Relaxed structures: In2Ga3AlSb6

One point defect at a time was put into In2Ga3AlSb6: Ga vacancy (site 2 of 3); Al-on-Ga antisite (site 3 of 3); Sb interstitial. The perfect cell has 24 atoms. Its lattice was held, and the atoms relaxed.

A neutral Ga vacancy (site 2 of 3) in In2Ga3AlSb6 (Pm), 24-atom cell, relaxed in r2SCAN:
23
Lattice="0 -8.899 0 7.6833 -4.4495 -0.0064 -0.0091 4.4495 10.8669" pbc="T T T"
Ga 3.809 -6.674 0.017
Ga 3.814 -2.225 0.02
In 0.038 -4.466 0.18
In 0.038 0.017 0.18
Sb 3.743 -6.674 2.701
Sb 3.813 -2.225 2.698
Sb 0.086 -4.571 2.999
Sb 0.086 0.122 2.999
Ga 5.112 -8.872 3.521
Ga 5.112 -4.476 3.521
Ga 1.256 -2.225 3.647
Sb 1.363 -6.674 6.042
Sb 4.996 -8.917 6.191
Sb 4.996 -4.432 6.191
Sb 1.388 -2.225 6.332
In 6.385 -6.674 7.168
Al 2.523 -4.511 7.187
In 6.461 -2.225 7.175
Al 2.523 0.061 7.187
Sb 2.627 -4.461 9.906
Sb 2.627 0.012 9.906
Sb 6.301 -6.674 9.998
Sb 6.325 -2.225 10.021

A neutral Ga vacancy (site 2 of 3) in In2Ga3AlSb6 (Pm), 24-atom cell, relaxed in PBEsol:
23
Lattice="0 -8.8613 0 7.6593 -4.4307 -0.0059 -0.0083 4.4307 10.8303" pbc="T T T"
Ga 3.788 -6.646 0.037
Ga 3.798 -2.215 0.032
In 0.044 -4.454 0.207
In 0.044 0.023 0.207
Sb 3.657 -6.646 2.729
Sb 3.802 -2.215 2.703
Sb 0.121 -4.616 3.028
Sb 0.121 0.185 3.028
Ga 5.108 -8.82 3.492
Ga 5.108 -4.472 3.492
Ga 1.234 -2.215 3.612
Sb 1.358 -6.646 5.888
Sb 4.98 -8.892 6.164
Sb 4.98 -4.4 6.164
Sb 1.388 -2.215 6.297
In 6.366 -6.646 7.141
Al 2.498 -4.513 7.152
In 6.479 -2.215 7.166
Al 2.498 0.083 7.152
Sb 2.615 -4.443 9.869
Sb 2.615 0.013 9.869
Sb 6.282 -6.646 9.967
Sb 6.308 -2.215 10.01

A neutral Al-on-Ga antisite (site 3 of 3) in In2Ga3AlSb6 (Pm), 24-atom cell, relaxed in r2SCAN:
24
Lattice="0 -8.899 0 7.6833 -4.4495 -0.0064 -0.0091 4.4495 10.8669" pbc="T T T"
Ga 3.815 -6.671 -0.003
Ga 3.815 -2.228 -0.003
In 0.026 -4.449 0.071
In 0.027 0 0.067
Sb 3.82 -6.67 2.666
Sb 3.82 -2.229 2.666
Sb 0.025 -4.449 2.887
Sb 0.015 0 2.885
Al 5.09 -8.899 3.545
Ga 5.083 -4.449 3.541
Ga 1.316 -6.674 3.684
Ga 1.316 -2.225 3.684
Sb 5.006 -8.899 6.201
Sb 5.009 -4.449 6.193
Sb 1.379 -6.673 6.35
Sb 1.379 -2.226 6.35
In 6.379 -6.673 7.183
Al 2.574 -4.449 7.241
In 6.379 -2.226 7.183
Al 2.571 0 7.242
Sb 2.648 -4.449 9.926
Sb 2.643 0 9.922
Sb 6.298 -6.674 9.995
Sb 6.298 -2.225 9.995

A neutral Al-on-Ga antisite (site 3 of 3) in In2Ga3AlSb6 (Pm), 24-atom cell, relaxed in PBEsol:
24
Lattice="0 -8.8613 0 7.6593 -4.4307 -0.0059 -0.0083 4.4307 10.8303" pbc="T T T"
Ga 3.803 -6.642 0
Ga 3.803 -2.219 0
In 0.027 -4.431 0.072
In 0.03 0 0.069
Sb 3.808 -6.639 2.659
Sb 3.808 -2.222 2.659
Sb 0.028 -4.431 2.877
Sb 0.015 0 2.875
Al 5.077 -8.861 3.527
Ga 5.072 -4.431 3.525
Ga 1.313 -6.647 3.668
Ga 1.313 -2.214 3.668
Sb 4.991 -8.861 6.179
Sb 4.994 -4.431 6.169
Sb 1.371 -6.645 6.327
Sb 1.371 -2.217 6.327
In 6.361 -6.644 7.16
Al 2.566 -4.431 7.221
In 6.361 -2.217 7.16
Al 2.561 0 7.221
Sb 2.64 -4.431 9.896
Sb 2.633 0 9.893
Sb 6.278 -6.646 9.961
Sb 6.278 -2.215 9.961

A neutral Sb interstitial in In2Ga3AlSb6 (Pm), 24-atom cell, relaxed in r2SCAN:
25
Lattice="0 -8.899 0 7.6833 -4.4495 -0.0064 -0.0091 4.4495 10.8669" pbc="T T T"
In 7.519 -12.89 0.072
Ga 4.28 -10.828 0.211
In 1.072 -2.888 0.477
Sb 7.468 -9.155 2.555
Sb 3.575 -6.921 2.558
Sb 3.572 -2.444 2.724
Sb 7.475 -4.695 2.832
Ga 4.903 -9.094 3.434
Ga 4.857 -4.712 3.444
Ga 1.07 -6.875 3.582
Ga 0.959 -2.559 3.712
Sb 4.889 -9.008 6.058
Sb 4.759 -4.701 6.106
Sb 1.13 -6.937 6.245
Sb 1.073 -2.513 6.363
In 6.107 -2.438 7.045
Al 2.388 -0.295 6.996
Al 2.335 -4.732 7.152
In 6.112 -6.78 7.448
Sb 4.902 0.404 9.636
Sb 2.156 -0.601 9.673
Sb 2.379 -4.85 9.857
Sb 6.1 -2.608 9.897
Sb 6.676 -5.548 10.211
Ga 3.548 -2.626 10.767

A neutral Sb interstitial in In2Ga3AlSb6 (Pm), 24-atom cell, relaxed in PBEsol:
25
Lattice="0 -8.8613 0 7.6593 -4.4307 -0.0059 -0.0083 4.4307 10.8303" pbc="T T T"
In 7.459 -12.906 0.009
Ga 4.225 -10.82 0.203
In 1.128 -2.774 0.53
Sb 7.409 -9.175 2.495
Sb 3.552 -6.918 2.548
Sb 3.542 -2.485 2.733
Sb 7.462 -4.713 2.783
Ga 4.868 -9.094 3.41
Ga 4.859 -4.738 3.424
Ga 1.053 -6.878 3.55
Ga 0.931 -2.59 3.692
Sb 4.925 -8.926 6.041
Sb 4.767 -4.668 6.08
Sb 1.118 -6.909 6.21
Sb 1.092 -2.484 6.357
Al 2.428 -0.264 6.981
Al 2.34 -4.716 7.113
In 6.091 -2.409 7.052
In 6.135 -6.692 7.475
Sb 4.847 0.384 9.499
Sb 2.04 -0.574 9.651
Sb 2.404 -4.776 9.808
Sb 6.112 -2.587 9.9
Sb 6.667 -5.512 10.331
Ga 3.545 -2.538 10.721
